Relaxed structures from a DFT study of As on O's site in ZrO2 (P21/c)

They can include metastable forms and reference structures, such as a clean host or a free molecule. Learned potentials proposed many of the starting structures, and made any amorphous part.

A periodic cell (AsO47Zr24, charge +3), relaxed in DD-RSH-CAM:
72
Lattice="6.0144 -5.2253 -5.2696 6.0144 5.2253 -5.2696 3.4302 0 10.5104" pbc="T T T"
O 8.555 0.916 -7.129
Zr 10.149 -0.213 -6.721
Zr 7.309 -2.807 -6.401
Zr 7.335 2.39 -6.371
As 13.182 -0.14 -6.325
O 8.99 -1.691 -6.035
O 10.828 1.325 -5.387
O 11.253 -1.35 -5.099
O 6.229 -1.276 -5.123
O 6.202 3.93 -5.131
O 8.118 -3.542 -4.492
O 8.072 1.735 -4.481
Zr 9.788 2.786 -4.164
Zr 9.759 -2.37 -4.14
Zr 12.053 0.213 -3.792
Zr 6.901 0.233 -3.741
O 8.595 -0.869 -3.428
O 5.359 1.499 -2.77
O 5.668 -3.808 -2.705
O 10.478 1.324 -2.749
O 10.92 -1.344 -2.52
O 5.733 -1.228 -2.496
O 6.123 4.141 -2.22
O 12.833 0.849 -1.906
O 2.493 0.936 -1.894
O 7.666 0.893 -1.831
Zr 9.406 -0.206 -1.55
Zr 14.529 -0.212 -1.61
Zr 4.128 -0.201 -1.543
Zr 6.419 2.252 -1.076
Zr 6.367 -2.599 -1.013
O 8.215 -1.801 -0.886
O 2.997 -1.687 -0.773
O 8.194 3.644 -0.826
O 4.929 1.224 -0.14
O 10.104 1.272 -0.122
O 5.338 -1.259 0.099
O 10.529 -1.275 0.1
O 7.299 1.731 0.734
O 7.17 -3.358 0.835
O 12.477 1.651 0.758
Zr 8.954 -2.408 1.068
Zr 9.03 2.811 1.128
Zr 0.94 0.194 1.358
Zr 6.147 0.228 1.484
Zr 11.236 0.2 1.5
O 7.833 -0.842 1.774
O 7.784 4.329 1.757
O 13.081 -0.903 1.878
O 2.695 -0.842 1.854
O 9.622 -3.887 2.444
O 4.517 1.32 2.475
O 9.686 1.344 2.477
O 5.085 -1.41 2.686
O 10.109 -1.338 2.732
O 10.086 3.879 2.721
O 6.799 0.872 3.384
Zr 3.748 -0.245 3.622
Zr 8.527 -0.231 3.707
Zr 5.604 2.427 4.104
Zr 5.695 -2.91 4.154
O 7.322 3.492 4.393
O 7.371 -1.745 4.457
O 9.225 -3.973 5.078
O 4.056 1.235 5.078
O 9.198 1.253 5.093
O 4.545 -1.312 5.33
O 6.348 1.711 5.98
Zr 8.01 2.761 6.224
Zr 8.12 -2.375 6.348
Zr 5.172 0.211 6.756
O 6.871 -0.902 7.074

A periodic cell (AsO47Zr24, charge +2, net moment 1 μB), relaxed in DD-RSH-CAM:
72
Lattice="6.0144 -5.2253 -5.2696 6.0144 5.2253 -5.2696 3.4302 0 10.5104" pbc="T T T"
O 8.583 0.937 -7.13
Zr 10.241 -0.224 -6.771
Zr 7.319 -2.804 -6.389
Zr 7.362 2.4 -6.395
O 8.998 -1.7 -6.06
O 10.848 1.338 -5.377
O 6.245 3.964 -5.173
O 6.226 -1.265 -5.146
O 11.24 -1.349 -5.134
O 8.074 1.776 -4.466
O 8.073 -3.527 -4.445
Zr 9.752 -2.395 -4.169
Zr 9.784 2.826 -4.168
Zr 6.91 0.241 -3.766
Zr 11.973 0.143 -3.731
O 8.611 -0.864 -3.448
O 10.459 1.326 -2.756
O 5.345 1.382 -2.781
O 5.564 -3.828 -2.741
O 5.748 -1.258 -2.535
O 10.928 -1.344 -2.519
O 5.845 3.92 -2.502
O 2.503 0.934 -1.874
O 7.651 0.893 -1.855
O 12.854 0.892 -1.944
Zr 4.17 -0.169 -1.558
Zr 9.37 -0.199 -1.556
Zr 14.557 -0.211 -1.616
Zr 6.33 -2.605 -1.086
Zr 6.435 2.352 -1.145
O 8.191 -1.779 -0.892
O 8.212 3.541 -0.881
O 3.022 -1.665 -0.76
As 7.478 -5.092 -0.572
O 4.932 1.255 -0.159
O 10.102 1.283 -0.146
O 10.516 -1.253 0.096
O 5.362 -1.246 0.083
O 7.273 -3.488 0.702
O 7.295 1.731 0.714
O 12.463 1.676 0.732
Zr 9.007 -2.368 1.054
Zr 9.016 2.813 1.08
Zr 0.882 0.156 1.419
Zr 11.24 0.223 1.506
Zr 6.147 0.257 1.451
O 7.813 -0.879 1.764
O 7.741 4.251 1.831
O 12.953 -0.885 1.852
O 2.658 -0.78 1.912
O 9.641 -3.872 2.422
O 4.543 1.326 2.462
O 9.679 1.351 2.464
O 5.081 -1.429 2.658
O 10.099 -1.331 2.729
O 10.1 3.892 2.699
O 6.833 0.9 3.363
Zr 3.782 -0.223 3.65
Zr 8.54 -0.214 3.703
Zr 5.686 -2.9 4.131
Zr 5.696 2.444 4.133
O 7.359 -1.716 4.443
O 7.351 3.557 4.471
O 9.212 -3.963 5.076
O 4.187 1.289 5.081
O 9.233 1.277 5.082
O 4.565 -1.278 5.329
O 6.438 1.734 6.018
Zr 8.11 -2.376 6.32
Zr 8.099 2.849 6.339
Zr 5.223 0.245 6.75
O 6.881 -0.905 7.078

A periodic cell (AsO47Zr24, charge +1), relaxed in DD-RSH-CAM:
72
Lattice="6.0144 -5.2253 -5.2696 6.0144 5.2253 -5.2696 3.4302 0 10.5104" pbc="T T T"
O 8.578 0.94 -7.124
Zr 10.27 -0.208 -6.763
Zr 7.325 -2.796 -6.385
Zr 7.366 2.409 -6.399
O 9.01 -1.698 -6.062
O 10.795 1.365 -5.375
O 6.225 -1.26 -5.159
O 6.244 3.975 -5.165
O 11.26 -1.341 -5.141
O 8.064 -3.506 -4.44
O 8.058 1.796 -4.447
Zr 9.773 -2.412 -4.178
Zr 9.778 2.836 -4.152
Zr 6.914 0.236 -3.769
Zr 11.999 0.116 -3.744
O 8.626 -0.867 -3.469
O 5.477 -3.811 -2.786
O 10.47 1.304 -2.762
O 5.36 1.393 -2.782
O 5.738 -1.247 -2.558
O 10.933 -1.366 -2.526
O 5.856 3.934 -2.505
O 12.869 0.899 -1.958
O 7.623 0.812 -1.851
O 2.505 0.943 -1.866
Zr 9.37 -0.218 -1.564
Zr 14.56 -0.227 -1.61
Zr 4.183 -0.147 -1.548
Zr 6.293 -2.609 -1.119
Zr 6.525 2.375 -1.147
O 8.351 3.295 -0.952
O 8.192 -1.774 -0.887
O 3.018 -1.651 -0.758
As 7.476 -4.861 -0.576
O 4.929 1.271 -0.153
O 10.132 1.239 -0.146
O 10.527 -1.268 0.099
O 5.338 -1.226 0.095
O 7.245 -3.446 0.696
O 7.274 1.711 0.734
O 12.465 1.676 0.722
Zr 9.018 -2.348 1.05
Zr 8.988 2.809 1.039
Zr 0.867 0.18 1.44
Zr 6.107 0.245 1.462
Zr 11.247 0.227 1.508
O 7.806 -0.885 1.768
O 12.956 -0.884 1.865
O 2.634 -0.758 1.922
O 7.718 4.192 1.884
O 9.636 -3.865 2.413
O 4.532 1.304 2.477
O 9.682 1.351 2.451
O 5.064 -1.444 2.669
O 10.103 -1.327 2.723
O 10.106 3.902 2.707
O 6.845 0.905 3.364
Zr 3.725 -0.266 3.713
Zr 8.541 -0.208 3.692
Zr 5.675 -2.913 4.116
Zr 5.702 2.424 4.133
O 7.351 -1.71 4.429
O 7.341 3.569 4.5
O 9.217 -3.956 5.065
O 4.21 1.286 5.088
O 9.235 1.282 5.071
O 4.585 -1.28 5.352
O 6.453 1.726 6.027
Zr 8.093 -2.362 6.307
Zr 8.107 2.856 6.353
Zr 5.22 0.246 6.756
O 6.876 -0.898 7.084

A periodic cell (AsO47Zr24, net moment 1 μB), relaxed in DD-RSH-CAM:
72
Lattice="6.0144 -5.2253 -5.2696 6.0144 5.2253 -5.2696 3.4302 0 10.5104" pbc="T T T"
O 8.554 0.903 -7.116
Zr 10.279 -0.196 -6.792
Zr 7.327 -2.798 -6.37
Zr 7.37 2.397 -6.389
O 9.03 -1.698 -6.061
O 10.769 1.372 -5.387
O 6.243 3.964 -5.158
O 6.225 -1.267 -5.141
O 11.301 -1.288 -5.148
O 8.087 -3.503 -4.438
O 8.053 1.776 -4.435
Zr 9.811 -2.389 -4.179
Zr 9.787 2.82 -4.141
Zr 6.911 0.217 -3.752
Zr 12.105 0.217 -3.821
O 8.623 -0.886 -3.45
O 5.389 -3.817 -2.803
O 10.485 1.287 -2.761
O 5.358 1.359 -2.782
O 10.942 -1.379 -2.531
O 5.738 -1.264 -2.536
O 5.808 3.858 -2.541
O 12.841 0.813 -1.881
O 2.5 0.933 -1.851
O 7.62 0.784 -1.821
Zr 9.398 -0.246 -1.56
Zr 14.57 -0.236 -1.592
Zr 4.184 -0.147 -1.542
Zr 11.695 2.293 -1.158
Zr 6.28 -2.593 -1.058
Zr 6.55 2.371 -1.143
As 7.384 -4.884 -0.986
O 8.176 -1.791 -0.854
O 8.449 3.188 -0.946
O 3.03 -1.688 -0.79
O 4.94 1.303 -0.157
O 10.141 1.202 -0.134
O 10.512 -1.301 0.095
O 5.305 -1.182 0.113
O 12.434 1.688 0.745
O 7.237 1.774 0.78
O 7.076 -3.234 0.981
Zr 9.003 2.797 1.041
Zr 8.917 -2.388 1.076
Zr 0.904 0.191 1.466
Zr 11.223 0.196 1.508
Zr 6.101 0.255 1.49
O 12.943 -0.889 1.828
O 7.849 -0.771 1.757
O 7.798 4.295 1.794
O 2.67 -0.809 1.852
O 9.627 -3.879 2.446
O 4.519 1.302 2.491
O 9.675 1.348 2.468
O 5.072 -1.451 2.677
O 10.087 -1.345 2.737
O 10.119 3.886 2.72
O 6.807 0.873 3.413
Zr 3.707 -0.308 3.721
Zr 8.53 -0.206 3.701
Zr 5.654 2.418 4.152
O 7.372 -1.755 4.402
O 7.361 3.501 4.449
O 9.226 -3.961 5.078
O 4.144 1.25 5.113
O 9.225 1.27 5.086
O 4.604 -1.291 5.365
O 6.414 1.735 6.045
Zr 8.079 -2.379 6.323
Zr 8.108 2.834 6.34
Zr 5.202 0.242 6.766
O 6.886 -0.877 7.073

A periodic cell (AsO47Zr24, charge -1), relaxed in DD-RSH-CAM:
72
Lattice="6.0144 -5.2253 -5.2696 6.0144 5.2253 -5.2696 3.4302 0 10.5104" pbc="T T T"
O 8.571 0.9 -7.117
Zr 10.33 -0.188 -6.825
Zr 7.34 -2.802 -6.366
Zr 7.392 2.398 -6.389
O 9.036 -1.692 -6.067
O 10.782 1.384 -5.379
O 6.242 3.955 -5.181
O 6.229 -1.263 -5.143
O 11.298 -1.276 -5.141
O 8.09 -3.504 -4.452
O 8.063 1.775 -4.438
Zr 9.809 -2.377 -4.187
Zr 9.809 2.827 -4.144
Zr 12.132 0.252 -3.838
Zr 6.91 0.221 -3.746
O 8.616 -0.891 -3.432
O 5.332 -3.825 -2.834
O 5.352 1.309 -2.8
O 10.492 1.296 -2.76
O 5.711 3.751 -2.629
O 10.94 -1.369 -2.531
O 5.76 -1.285 -2.53
O 12.832 0.799 -1.86
O 2.515 0.932 -1.851
O 7.628 0.814 -1.821
Zr 9.405 -0.232 -1.555
Zr 14.571 -0.234 -1.587
Zr 4.216 -0.139 -1.546
As 7.296 -4.898 -1.136
Zr 6.587 2.44 -1.143
Zr 6.321 -2.596 -1.032
O 8.543 3.128 -0.94
O 3.048 -1.691 -0.805
O 8.178 -1.749 -0.816
O 4.962 1.33 -0.167
O 10.158 1.19 -0.124
O 10.518 -1.305 0.096
O 5.308 -1.157 0.126
O 12.422 1.715 0.745
O 7.234 1.819 0.794
Zr 9.025 2.798 1.048
O 7.047 -3.173 1.075
Zr 8.907 -2.386 1.09
Zr 0.908 0.172 1.483
Zr 11.237 0.194 1.508
Zr 6.098 0.277 1.49
O 12.923 -0.888 1.793
O 2.683 -0.818 1.818
O 7.861 -0.73 1.751
O 7.827 4.336 1.764
O 9.635 -3.88 2.454
O 4.513 1.314 2.491
O 9.683 1.353 2.476
O 5.06 -1.426 2.689
O 10.081 -1.348 2.736
O 10.13 3.886 2.718
O 6.806 0.881 3.415
Zr 3.644 -0.304 3.734
Zr 8.531 -0.201 3.696
Zr 5.677 -2.917 4.103
Zr 5.63 2.419 4.147
O 7.377 -1.754 4.384
O 7.356 3.488 4.419
O 9.219 -3.956 5.069
O 4.123 1.254 5.122
O 9.231 1.268 5.082
O 4.617 -1.275 5.372
O 6.398 1.727 6.034
Zr 8.084 -2.382 6.323
Zr 8.102 2.808 6.311
Zr 5.203 0.239 6.769
O 6.901 -0.869 7.067

A periodic cell (AsO47Zr24, charge +4, atomic moments summing to 0.7 μB), relaxed in r2SCAN:
72
Lattice="6.0144 -5.2253 -5.2696 6.0144 5.2253 -5.2696 3.4302 0 10.5104" pbc="T T T"
O 8.496 0.833 -7.085
Zr 10.214 -0.277 -6.845
Zr 7.354 2.381 -6.365
Zr 7.359 -2.82 -6.323
O 9.109 -1.801 -6.097
O 10.783 1.203 -5.335
O 11.461 -1.258 -5.212
O 6.247 3.955 -5.163
O 6.291 -1.266 -5.129
O 8.091 -3.443 -4.364
O 8.035 1.781 -4.383
Zr 9.89 -2.364 -4.222
Zr 9.748 2.838 -4.144
Zr 12.129 0.203 -3.767
Zr 6.916 0.185 -3.723
O 8.721 -0.78 -3.496
O 5.311 -3.93 -2.716
O 5.345 1.337 -2.73
O 10.536 1.373 -2.745
O 11.058 -1.306 -2.56
O 5.829 3.877 -2.559
O 5.852 -1.389 -2.49
O 12.877 0.904 -1.872
O 7.683 -4.254 -1.803
O 7.636 0.723 -1.699
O 2.514 0.825 -1.725
As 8.741 -2.834 -1.635
Zr 14.593 -0.212 -1.563
Zr 9.517 0.004 -1.632
Zr 4.269 -0.183 -1.492
Zr 6.487 2.392 -1.113
Zr 6.085 -2.847 -1.019
O 8.262 3.424 -0.876
O 3.117 -1.802 -0.827
O 9.75 -3.73 -0.382
O 4.936 1.279 -0.105
O 10.128 1.363 -0.134
O 10.249 -1.228 0.033
O 5.371 -1.266 0.129
O 7.19 -3.379 0.722
O 7.238 1.801 0.843
O 12.422 1.75 0.815
Zr 8.992 2.831 1.099
Zr 8.968 -2.4 1.288
Zr 0.853 0.193 1.47
Zr 6.097 0.242 1.507
Zr 11.194 0.236 1.504
O 2.605 -0.853 1.839
O 7.795 -0.861 1.775
O 12.89 -0.915 1.767
O 7.853 4.413 1.757
O 9.677 -3.896 2.499
O 4.487 1.316 2.495
O 9.624 1.34 2.495
O 4.988 -1.368 2.729
O 10.145 3.862 2.735
O 10.123 -1.345 2.766
O 6.806 0.864 3.435
Zr 3.473 -0.39 3.705
Zr 8.575 -0.177 3.747
Zr 5.739 2.429 4.105
Zr 5.734 -2.809 4.164
O 7.417 -1.722 4.449
O 7.379 3.499 4.422
O 9.213 -3.959 5.141
O 9.177 1.274 5.149
O 4.56 -1.143 5.364
O 6.221 1.775 6.038
Zr 8.144 -2.406 6.359
Zr 8.109 2.811 6.357
Zr 5.294 0.148 6.885
O 6.999 -0.847 7.087
